Computed properties of Tl8Al (I4/mmm)

This crystal was derived from In8Al (I4/mmm) by replacing In by Tl.

Structure relaxed by PBEsol in our DFT code. Relaxed separately: the hybrid HSE06 (our DFT code), the machine-learned potential PET-OMat-S and r2SCAN (our DFT code).

Computing times, on virtual CPUs of a shared AMD EPYC server
Method | k-points | One run
PBEsol (our DFT code) | 8×8×8 | 61 s on 1 CPU
r2SCAN (our DFT code) | 8×8×8 | 51 s on 1 CPU
mBEEF (VASP) | 8×8×8 | not given
HSE06 (our DFT code) | 8×8×8 | 42 s on 16 CPUs
PET-OMat-S | n/a | under 1 s on 1 CPU
One run is the wall time to compute the 9-atom cell from scratch, at fixed geometry with those k-points, plus any analysis of its bands, orbitals and charges, which differs between methods.

The cell's proportions changed by 32% as it relaxed. HSE06 tends to make a metal's bands too wide and its moments too large, so a GGA is often nearer to measurement. The density of states is a broadened average over interpolated bands, and can be 20% or more from the value at the Fermi level itself.

The crystal is tetragonal (I4/mmm). Its primitive cell in extended XYZ format, in Å:
9
Lattice="-5.7641 5.7641 1.8619 5.7641 -5.7641 1.8619 5.7641 5.7641 -1.8619" pbc="T T T"
Al 0 0 0
Tl 3.929 3.929 0
Tl 1.835 1.835 1.862
Tl 1.835 -1.835 1.862
Tl -1.835 1.835 1.862
Tl 3.825 0 0
Tl 7.703 0 0
Tl 0 3.825 0
Tl 0 7.703 0

Property | PBEsol | HSE06 | PET-OMat-S | r2SCAN
Formation energy (eV/atom) | 0.079 | 0.090 | 0.074 | 0.102
Volume per atom (Å³) | 27.49 | 29.02 | 30.02 | 28.93
Bulk modulus (GPa) | 38 | n/a | 24 | 33
Density of states at E_F (states/eV per atom) | 0.45 | 0.42 | n/a | 0.47
Shear modulus (GPa) | 7 | n/a | 5 | 5
Highest phonon at Γ (cm⁻¹) | 114 | n/a | 107 | 95

It has no band gap in PBEsol, and the states at the Fermi level are mainly Tl p and Tl s. It has none in HSE06 either.

At 0 K, PET-OMat-S finds no imaginary vibration in a supercell of 72 atoms. In PBEsol it is unstable against its elements.